Relaxed structures: InGaAlSb3

Biaxial strain was applied to InGaAlSb3 in the (0001) plane. Positive strain is tensile. Indices refer to the conventional cell of the ordered crystal (P3m1). The atoms and the rest of the lattice relaxed, so that the only stress is the imposed one.

InGaAlSb3 (P3m1), +0.5% biaxial strain in the (0001) plane, relaxed in PBE (VASP):
{"group": "P3m1", "cell": {"a": 4.525, "c": 10.988}, "sites": [["Al", "1a", 0, 0, 0.662], ["Ga", "1c", "2/3", "1/3", 0.3397], ["In", "1b", "1/3", "2/3", 0.999], ["Sb", "1a", 0, 0, 0.4162], ["Sb", "1b", "1/3", "2/3", 0.7381], ["Sb", "1c", "2/3", "1/3", 0.0951]]}

InGaAlSb3 (P3m1), +1% biaxial strain in the (0001) plane, relaxed in PBE (VASP):
{"group": "P3m1", "cell": {"a": 4.548, "c": 10.961}, "sites": [["Al", "1a", 0, 0, 0.6623], ["Ga", "1c", "2/3", "1/3", 0.34], ["In", "1b", "1/3", "2/3", 0.9995], ["Sb", "1a", 0, 0, 0.4159], ["Sb", "1b", "1/3", "2/3", 0.7377], ["Sb", "1c", "2/3", "1/3", 0.0946]]}

InGaAlSb3 (P3m1), +1.5% biaxial strain in the (0001) plane, relaxed in PBE (VASP):
{"group": "P3m1", "cell": {"a": 4.57, "c": 10.933}, "sites": [["Al", "1a", 0, 0, 0.6627], ["Ga", "1c", "2/3", "1/3", 0.3402], ["In", "1b", "1/3", "2/3", 0.9999], ["Sb", "1a", 0, 0, 0.4156], ["Sb", "1b", "1/3", "2/3", 0.7374], ["Sb", "1c", "2/3", "1/3", 0.0941]]}

InGaAlSb3 (P3m1), +1.5% biaxial strain in the (0001) plane, other dimensions held, relaxed in PBE (VASP):
{"group": "P3m1", "cell": {"a": 4.57, "c": 11.017}, "sites": [["Al", "1a", 0, 0, 0.6623], ["Ga", "1c", "2/3", "1/3", 0.3398], ["In", "1b", "1/3", "2/3", 0.9996], ["Sb", "1a", 0, 0, 0.416], ["Sb", "1b", "1/3", "2/3", 0.7379], ["Sb", "1c", "2/3", "1/3", 0.0945]]}
